Relaxed structures: CoPd

The outermost plane of Pd on both faces of a (0001) film of CoPd was replaced by Ru, Ag or Pt. The film has 4 atoms in its cell. They relaxed, at the in-plane lattice that an earlier step gave it.

A (0001) film of CoPd, about 8 Å thick ({111} on the underlying cubic axes), spin-polarized, relaxed in PBEsol (our DFT code):
4
Lattice="2.6372 0 0 -1.3186 2.2838 0 0 0 19.0948" pbc="T T F"
Pd 0 1.523 6.514
Co 1.319 0.761 8.623
Co 0 0 10.472
Pd 0 1.523 12.581

A (0001) film of CoPd, about 8 Å thick ({111} on the underlying cubic axes), spin-polarized, relaxed in LDA (VASP):
4
Lattice="2.6372 0 0 -1.3186 2.2838 0 0 0 19.0948" pbc="T T F"
Pd 0 1.523 6.568
Co 1.319 0.761 8.642
Co 0 0 10.453
Pd 0 1.523 12.527

A (0001) film of CoPd, about 8 Å thick ({111} on the underlying cubic axes), spin-polarized, relaxed in r2SCAN (VASP):
4
Lattice="2.6372 0 0 -1.3186 2.2838 0 0 0 19.0948" pbc="T T F"
Pd 0 1.523 6.457
Co 1.319 0.761 8.583
Co 0 0 10.511
Pd 0 1.523 12.637

A (0001) film of CoPd, about 8 Å thick ({111} on the underlying cubic axes), spin-polarized, relaxed in rMS-RPBEl (VASP):
4
Lattice="2.6372 0 0 -1.3186 2.2838 0 0 0 19.0948" pbc="T T F"
Pd 0 1.523 6.443
Co 1.319 0.761 8.572
Co 0 0 10.523
Pd 0 1.523 12.652

A (0001) film of CoPd, about 8 Å thick ({111} on the underlying cubic axes), with Ru for the outermost Pd, spin-polarized, relaxed in PBEsol (our DFT code):
4
Lattice="2.6372 0 0 -1.3186 2.2838 0 0 0 19.0683" pbc="T T F"
Ru 0 1.523 6.583
Co 1.319 0.761 8.544
Co 0 0 10.524
Ru 0 1.523 12.486

A (0001) film of CoPd, about 8 Å thick ({111} on the underlying cubic axes), with Ru for the outermost Pd, spin-polarized, relaxed in LDA (VASP) (doubtful):
4
Lattice="2.6372 0 0 -1.3186 2.2838 0 0 0 19.0683" pbc="T T F"
Ru 0 1.523 6.651
Co 1.319 0.761 8.568
Co 0 0 10.5
Ru 0 1.523 12.417

A (0001) film of CoPd, about 8 Å thick ({111} on the underlying cubic axes), with Ru for the outermost Pd, spin-polarized, relaxed in r2SCAN (VASP) (doubtful):
4
Lattice="2.6372 0 0 -1.3186 2.2838 0 0 0 19.0683" pbc="T T F"
Ru 0 1.523 6.497
Co 1.319 0.761 8.532
Co 0 0 10.536
Ru 0 1.523 12.571

A (0001) film of CoPd, about 8 Å thick ({111} on the underlying cubic axes), with Ru for the outermost Pd, spin-polarized, relaxed in rMS-RPBEl (VASP):
4
Lattice="2.6372 0 0 -1.3186 2.2838 0 0 0 19.0683" pbc="T T F"
Ru 0 1.523 6.488
Co 1.319 0.761 8.509
Co 0 0 10.559
Ru 0 1.523 12.58

A (0001) film of CoPd, about 8 Å thick ({111} on the underlying cubic axes), with Ag for the outermost Pd, spin-polarized, relaxed in PBEsol (our DFT code):
4
Lattice="2.6372 0 0 -1.3186 2.2838 0 0 0 19.0683" pbc="T T F"
Ag 0 1.523 6.348
Co 1.319 0.761 8.632
Co 0 0 10.436
Ag 0 1.523 12.72

A (0001) film of CoPd, about 8 Å thick ({111} on the underlying cubic axes), with Ag for the outermost Pd, spin-polarized, relaxed in LDA (VASP):
4
Lattice="2.6372 0 0 -1.3186 2.2838 0 0 0 19.0683" pbc="T T F"
Ag 0 1.523 6.423
Co 1.319 0.761 8.651
Co 0 0 10.418
Ag 0 1.523 12.646

A (0001) film of CoPd, about 8 Å thick ({111} on the underlying cubic axes), with Ag for the outermost Pd, spin-polarized, relaxed in r2SCAN (VASP):
4
Lattice="2.6372 0 0 -1.3186 2.2838 0 0 0 19.0683" pbc="T T F"
Ag 0 1.523 6.28
Co 1.319 0.761 8.628
Co 0 0 10.441
Ag 0 1.523 12.788

A (0001) film of CoPd, about 8 Å thick ({111} on the underlying cubic axes), with Ag for the outermost Pd, spin-polarized, relaxed in rMS-RPBEl (VASP):
4
Lattice="2.6372 0 0 -1.3186 2.2838 0 0 0 19.0683" pbc="T T F"
Ag 0 1.523 6.296
Co 1.319 0.761 8.624
Co 0 0 10.444
Ag 0 1.523 12.772

A (0001) film of CoPd, about 8 Å thick ({111} on the underlying cubic axes), with Pt for the outermost Pd, spin-polarized, relaxed in PBEsol (our DFT code):
4
Lattice="2.6372 0 0 -1.3186 2.2838 0 0 0 19.0683" pbc="T T F"
Pt 0 1.523 6.471
Co 1.319 0.761 8.606
Co 0 0 10.462
Pt 0 1.523 12.597

A (0001) film of CoPd, about 8 Å thick ({111} on the underlying cubic axes), with Pt for the outermost Pd, spin-polarized, relaxed in LDA (VASP):
4
Lattice="2.6372 0 0 -1.3186 2.2838 0 0 0 19.0683" pbc="T T F"
Pt 0 1.523 6.52
Co 1.319 0.761 8.627
Co 0 0 10.441
Pt 0 1.523 12.548

A (0001) film of CoPd, about 8 Å thick ({111} on the underlying cubic axes), with Pt for the outermost Pd, spin-polarized, relaxed in r2SCAN (VASP):
4
Lattice="2.6372 0 0 -1.3186 2.2838 0 0 0 19.0683" pbc="T T F"
Pt 0 1.523 6.409
Co 1.319 0.761 8.566
Co 0 0 10.502
Pt 0 1.523 12.66

A (0001) film of CoPd, about 8 Å thick ({111} on the underlying cubic axes), with Pt for the outermost Pd, spin-polarized, relaxed in rMS-RPBEl (VASP):
4
Lattice="2.6372 0 0 -1.3186 2.2838 0 0 0 19.0683" pbc="T T F"
Pt 0 1.523 6.405
Co 1.319 0.761 8.556
Co 0 0 10.512
Pt 0 1.523 12.663
